Relaxed structures: Ca3SnO

In Ca3SnO, one O atom in 7 was replaced by H or P. All runs used one cell of 35 atoms, in which the atoms and the lattice relaxed.

H substituting for O in Ca3SnO (Pm-3m), 1 in 7, relaxed in PBE (VASP):
{"group": "R-3", "cell": {"a": 18.203, "c": 8.43}, "sites": [["Ca", "9e", 0, 0.5, 0], ["Ca", "18f", 0.0227, 0.6193, 0.3334], ["Ca", "18f", 0.0243, 0.1239, 0.3259], ["Ca", "18f", 0.0726, 0.8567, 0.9996], ["H", "3b", 0, 0, 0.5], ["O", "18f", 0.0472, 0.2385, 0.166], ["Sn", "3a", 0, 0, 0], ["Sn", "18f", 0.0472, 0.236, 0.6653]]}

P substituting for O in Ca3SnO (Pm-3m), 1 in 7, relaxed in PBE (VASP):
{"group": "R-3", "cell": {"a": 18.441, "c": 8.527}, "sites": [["Ca", "9e", 0, 0.5, 0], ["Ca", "18f", 0.0225, 0.6194, 0.3336], ["Ca", "18f", 0.0253, 0.127, 0.3219], ["Ca", "18f", 0.0722, 0.8554, 0.9994], ["O", "18f", 0.0493, 0.2418, 0.1619], ["P", "3b", 0, 0, 0.5], ["Sn", "3a", 0, 0, 0], ["Sn", "18f", 0.048, 0.2401, 0.6681]]}
